Relaxed structures: Nb

In pure Nb, a fraction x of the Nb atoms was replaced by In. Every composition used one cell of 4 atoms, and the atoms and the lattice relaxed.

Nb3In (Fm-3m), relaxed in PBEsol (VASP):
{"group": "Fm-3m", "cell": {"a": 6.634}, "sites": [["In", "4a", 0, 0, 0], ["Nb", "4b", 0, 0, 0.5], ["Nb", "8c", 0.25, 0.25, 0.25]]}

Nb3In (Fm-3m), relaxed in PBE (ABINIT):
{"group": "Fm-3m", "cell": {"a": 6.721}, "sites": [["In", "4a", 0, 0, 0], ["Nb", "4b", 0, 0, 0.5], ["Nb", "8c", 0.25, 0.25, 0.25]]}

Nb3In (Fm-3m), relaxed in r2SCAN (VASP):
{"group": "Fm-3m", "cell": {"a": 6.721}, "sites": [["In", "4a", 0, 0, 0], ["Nb", "4b", 0, 0, 0.5], ["Nb", "8c", 0.25, 0.25, 0.25]]}

NbIn (Pm-3m), relaxed in PBEsol (VASP):
{"group": "Pm-3m", "cell": {"a": 3.358}, "sites": [["In", "1b", 0.5, 0.5, 0.5], ["Nb", "1a", 0, 0, 0]]}

NbIn (Pm-3m), relaxed in PBE (ABINIT):
{"group": "Pm-3m", "cell": {"a": 3.407}, "sites": [["In", "1b", 0.5, 0.5, 0.5], ["Nb", "1a", 0, 0, 0]]}

NbIn3 (Fm-3m), unstable to distortion according to a learned potential, relaxed in PBEsol (VASP):
{"group": "Fm-3m", "cell": {"a": 7.025}, "sites": [["In", "4a", 0, 0, 0], ["In", "8c", 0.25, 0.25, 0.25], ["Nb", "4b", 0, 0, 0.5]]}

NbIn3 (Fm-3m), unstable to distortion according to a learned potential, relaxed in PBE (ABINIT):
{"group": "Fm-3m", "cell": {"a": 7.158}, "sites": [["In", "4a", 0, 0, 0], ["In", "8c", 0.25, 0.25, 0.25], ["Nb", "4b", 0, 0, 0.5]]}

In (Im-3m), relaxed in PBEsol (VASP):
{"group": "Im-3m", "cell": {"a": 3.727}, "sites": [["In", "2a", 0, 0, 0]]}
